Trigonal TaNbN from first principles

The starting structure is that of Ta2N (P-3m1), with half of the Ta replaced by Nb in one ordered arrangement.

How was it computed?
The geometry is from PBEsol (420 eV cutoff) under symmetry constraints. Values from the machine-learned potential PET-MAD-S 1.6 follow a separate relaxation.

Computing times, on virtual CPUs of a shared Intel Xeon (Granite Rapids) server
Method | k-points | One run
PBEsol | 14×14×8 | 69 s on 1 CPU
r2SCAN+SOC | 14×14×8 | 7.6 min on 1 CPU
PET-MAD-S 1.6 | n/a | under 1 s on 1 CPU
One run is the wall time to compute the 3-atom cell from scratch, at fixed geometry with those k-points, plus any analysis of its bands, orbitals and charges, which differs between methods.

The density of states is a broadened average over interpolated bands, and can be 20% or more from the value at the Fermi level itself. The Fermi velocity is from interpolated bands, which at times puts it 10 to 20% too low.

Where are the atoms?
data_TaNbN
_symmetry_space_group_name_H-M 'P3m1'
_symmetry_Int_Tables_number 156
_cell_length_a 3.1
_cell_length_b 3.1
_cell_length_c 4.801
_cell_angle_alpha 90
_cell_angle_beta 90
_cell_angle_gamma 120
loop_
_atom_site_label
_atom_site_fract_x
_atom_site_fract_y
_atom_site_fract_z
N1 0 0 0.0019
Nb1 0.3333 0.6667 0.7493
Ta1 0.6667 0.3333 0.2488

What does the calculation predict?
Property | Method and value
Formation energy (eV/atom) | PBEsol gives −0.948, PET-MAD-S 1.6 gives −0.939
Volume per atom (Å³) | PBEsol gives 13.32, PET-MAD-S 1.6 gives 13.53
Bulk modulus (GPa) | PBEsol gives 270
Density of states at E_F (states/eV per atom) | PBEsol gives 0.38
Shear modulus (GPa) | PBEsol gives 131
Debye temperature from elasticity (K) | PBEsol gives 464
Highest phonon at Γ (cm⁻¹) | PBEsol gives 559, PET-MAD-S 1.6 gives 505
Mean Fermi velocity (10⁵ m/s) | PBEsol gives 6.4

It has no band gap in PBEsol, and the states at the Fermi level are mainly Nb d and Ta d.

What is known of its stability?
At 0 K, PBEsol finds no imaginary vibration at the zone centre, though PET-MAD-S 1.6 finds it unstable against strain.